Relaxed structures: AlNbO4

A uniaxial stress strained AlNbO4 along [001]. Positive strain is tensile. Indices refer to the conventional cell of the ordered crystal (C2/m). The atoms and the rest of the lattice relaxed, so that the only stress is the imposed one.

AlNbO4 (C2/m), -1% uniaxial strain along [001], relaxed in PBEsol (Quantum ESPRESSO):
{"group": "C2/m", "cell": {"a": 12.18, "b": 3.776, "c": 6.41, "beta": 107.32}, "sites": [["Al", "4i", 0.2028, 0, 0.823], ["Nb", "4i", 0.104, 0, 0.233], ["O", "4i", 0.0574, 0, 0.8624], ["O", "4i", 0.1411, 0, 0.5254], ["O", "4i", 0.1414, 0.5, 0.2026], ["O", "4i", 0.2375, 0.5, 0.8574]]}

AlNbO4 (C2/m), -0.5% uniaxial strain along [001], relaxed in PBEsol (Quantum ESPRESSO):
{"group": "C2/m", "cell": {"a": 12.17, "b": 3.773, "c": 6.442, "beta": 107.56}, "sites": [["Al", "4i", 0.2023, 0, 0.8229], ["Nb", "4i", 0.1044, 0, 0.2338], ["O", "4i", 0.0572, 0, 0.8628], ["O", "4i", 0.1409, 0, 0.5252], ["O", "4i", 0.1418, 0.5, 0.2028], ["O", "4i", 0.2373, 0.5, 0.8575]]}

AlNbO4 (C2/m), +0.5% uniaxial strain along [001], relaxed in PBEsol (Quantum ESPRESSO):
{"group": "C2/m", "cell": {"a": 12.152, "b": 3.766, "c": 6.507, "beta": 108.02}, "sites": [["Al", "4i", 0.2015, 0, 0.8226], ["Nb", "4i", 0.1052, 0, 0.2353], ["O", "4i", 0.0568, 0, 0.8633], ["O", "4i", 0.1404, 0, 0.5246], ["O", "4i", 0.1426, 0.5, 0.2032], ["O", "4i", 0.2367, 0.5, 0.8577]]}

AlNbO4 (C2/m), +1% uniaxial strain along [001], relaxed in PBEsol (Quantum ESPRESSO):
{"group": "C2/m", "cell": {"a": 12.143, "b": 3.763, "c": 6.539, "beta": 108.23}, "sites": [["Al", "4i", 0.2011, 0, 0.8225], ["Nb", "4i", 0.1055, 0, 0.2361], ["O", "4i", 0.0566, 0, 0.8635], ["O", "4i", 0.1402, 0, 0.5243], ["O", "4i", 0.1429, 0.5, 0.2033], ["O", "4i", 0.2365, 0.5, 0.8577]]}

AlNbO4 (C2/m), +1% uniaxial strain along [001], other dimensions held, relaxed in PBEsol (Quantum ESPRESSO):
{"group": "C2/m", "cell": {"a": 12.172, "b": 3.769, "c": 6.539, "beta": 107.96}, "sites": [["Al", "4i", 0.2013, 0, 0.8223], ["Nb", "4i", 0.1052, 0, 0.2359], ["O", "4i", 0.0566, 0, 0.8629], ["O", "4i", 0.1405, 0, 0.524], ["O", "4i", 0.1427, 0.5, 0.2035], ["O", "4i", 0.2371, 0.5, 0.8581]]}
